Relaxed structures: W2MoO9

A uniaxial stress strained W2MoO9 along [010]. Positive strain is tensile. Indices refer to the conventional cell of the ordered crystal (Cmmm). On the hexagonal axes of the simpler crystal in which Mo and W aren't told apart, [010] is of the type <10-10>. The atoms and the rest of the lattice relaxed, so that the only stress is the imposed one.

W2MoO9 (Cmmm), -2% uniaxial strain along [010], relaxed in PBEsol (VASP):
{"group": "Cmmm", "cell": {"a": 7.442, "b": 12.541, "c": 3.806}, "sites": [["Mo", "2b", 0, 0.5, 0], ["O", "2c", 0, 0.5, 0.5], ["O", "4f", 0.25, 0.25, 0.5], ["O", "4i", 0, 0.214, 0], ["O", "8p", 0.1789, 0.3944, 0], ["W", "4e", 0.25, 0.25, 0]]}

W2MoO9 (Cmmm), -1% uniaxial strain along [010], relaxed in PBEsol (VASP):
{"group": "Cmmm", "cell": {"a": 7.424, "b": 12.669, "c": 3.804}, "sites": [["Mo", "2b", 0, 0.5, 0], ["O", "2c", 0, 0.5, 0.5], ["O", "4f", 0.25, 0.25, 0.5], ["O", "4i", 0, 0.2141, 0], ["O", "8p", 0.1779, 0.3936, 0], ["W", "4e", 0.25, 0.25, 0]]}

W2MoO9 (Cmmm), +1% uniaxial strain along [010], relaxed in PBEsol (VASP):
{"group": "Cmmm", "cell": {"a": 7.392, "b": 12.925, "c": 3.801}, "sites": [["Mo", "2b", 0, 0.5, 0], ["O", "2c", 0, 0.5, 0.5], ["O", "4f", 0.25, 0.25, 0.5], ["O", "4i", 0, 0.2143, 0], ["O", "8p", 0.1761, 0.3921, 0], ["W", "4e", 0.25, 0.25, 0]]}

W2MoO9 (Cmmm), +2% uniaxial strain along [010], relaxed in PBEsol (VASP):
{"group": "Cmmm", "cell": {"a": 7.377, "b": 13.053, "c": 3.799}, "sites": [["Mo", "2b", 0, 0.5, 0], ["O", "2c", 0, 0.5, 0.5], ["O", "4f", 0.25, 0.25, 0.5], ["O", "4i", 0, 0.2145, 0], ["O", "8p", 0.1753, 0.3915, 0], ["W", "4e", 0.25, 0.25, 0]]}

W2MoO9 (Cmmm), +2% uniaxial strain along [010], other dimensions held, relaxed in PBEsol (VASP):
{"group": "Cmmm", "cell": {"a": 7.407, "b": 13.053, "c": 3.803}, "sites": [["Mo", "2b", 0, 0.5, 0], ["O", "2c", 0, 0.5, 0.5], ["O", "4f", 0.25, 0.25, 0.5], ["O", "4i", 0, 0.215, 0], ["O", "8p", 0.1749, 0.3915, 0], ["W", "4e", 0.25, 0.25, 0]]}
